Relaxed structures: ScGaB2N4

A uniaxial stress strained ScGaB2N4 along [110]. Positive strain is tensile. Indices refer to the conventional cell of the ordered crystal (P-42m). On the tetragonal axes of the simpler crystal in which Sc and Ga aren't told apart, [110] is of the type <100>. The atoms and the rest of the lattice relaxed, so that the only stress is the imposed one.

ScGaB2N4 (P-42m), relaxed in SCAN (VASP):
{"group": "P-42m", "cell": {"a": 4.014, "c": 4.457}, "sites": [["B", "2f", 0, 0.5, 0.5], ["Ga", "1a", 0, 0, 0], ["N", "4n", 0.2456, 0.2456, 0.6893], ["Sc", "1d", 0.5, 0.5, 0]]}

ScGaB2N4 (P-42m), -0.8% uniaxial strain along [110], relaxed in PBEsol (VASP):
{"group": "Cmm2", "cell": {"a": 5.61, "b": 5.66, "c": 4.468}, "sites": [["B", "4c", 0.25, 0.25, 0.5005], ["Ga", "2a", 0, 0, 0.9997], ["N", "4d", 0.2467, 0, 0.3114], ["N", "4e", 0, 0.2459, 0.6888], ["Sc", "2b", 0, 0.5, 0.999]]}

ScGaB2N4 (P-42m), -0.8% uniaxial strain along [110], relaxed in SCAN (VASP):
{"group": "Cmm2", "cell": {"a": 5.631, "b": 5.685, "c": 4.468}, "sites": [["B", "4c", 0.25, 0.25, 0.5007], ["Ga", "2a", 0, 0, 0.9988], ["N", "4d", 0.2459, 0, 0.3109], ["N", "4e", 0, 0.2454, 0.6894], ["Sc", "2b", 0, 0.5, 0.9993]]}

ScGaB2N4 (P-42m), +0.8% uniaxial strain along [110], relaxed in PBEsol (VASP):
{"group": "Cmm2", "cell": {"a": 5.65, "b": 5.7, "c": 4.446}, "sites": [["B", "4c", 0.25, 0.25, 0.5005], ["Ga", "2a", 0, 0, 0.9998], ["N", "4d", 0.2465, 0, 0.3111], ["N", "4e", 0, 0.2456, 0.6891], ["Sc", "2b", 0, 0.5, 0.9989]]}

ScGaB2N4 (P-42m), +0.8% uniaxial strain along [110], relaxed in SCAN (VASP):
{"group": "Cmm2", "cell": {"a": 5.669, "b": 5.722, "c": 4.446}, "sites": [["B", "4c", 0.25, 0.25, 0.5007], ["Ga", "2a", 0, 0, 0.9996], ["N", "4d", 0.2461, 0, 0.3106], ["N", "4e", 0, 0.2449, 0.6897], ["Sc", "2b", 0, 0.5, 0.9984]]}

ScGaB2N4 (P-42m), +1.6% uniaxial strain along [110], relaxed in PBEsol (VASP):
{"group": "Cmm2", "cell": {"a": 5.646, "b": 5.745, "c": 4.434}, "sites": [["B", "4c", 0.25, 0.25, 0.501], ["Ga", "2a", 0, 0, 0.9996], ["N", "4d", 0.2468, 0, 0.311], ["N", "4e", 0, 0.245, 0.6893], ["Sc", "2b", 0, 0.5, 0.9977]]}

ScGaB2N4 (P-42m), +1.6% uniaxial strain along [110], relaxed in SCAN (VASP):
{"group": "Cmm2", "cell": {"a": 5.664, "b": 5.767, "c": 4.436}, "sites": [["B", "4c", 0.25, 0.25, 0.5013], ["Ga", "2a", 0, 0, 0.9989], ["N", "4d", 0.2462, 0, 0.3105], ["N", "4e", 0, 0.2445, 0.6899], ["Sc", "2b", 0, 0.5, 0.9976]]}

ScGaB2N4 (P-42m), +1.6% uniaxial strain along [110], other dimensions held, relaxed in PBEsol (VASP):
{"group": "Cmm2", "cell": {"a": 5.655, "b": 5.745, "c": 4.457}, "sites": [["B", "4c", 0.25, 0.25, 0.501], ["Ga", "2a", 0, 0, 0.9996], ["N", "4d", 0.2469, 0, 0.3109], ["N", "4e", 0, 0.2454, 0.6893], ["Sc", "2b", 0, 0.5, 0.9981]]}

ScGaB2N4 (P-42m), +1.6% uniaxial strain along [110], other dimensions held, relaxed in SCAN (VASP):
{"group": "Cmm2", "cell": {"a": 5.676, "b": 5.767, "c": 4.458}, "sites": [["B", "4c", 0.25, 0.25, 0.5012], ["Ga", "2a", 0, 0, 0.9992], ["N", "4d", 0.2464, 0, 0.3104], ["N", "4e", 0, 0.2447, 0.69], ["Sc", "2b", 0, 0.5, 0.9977]]}
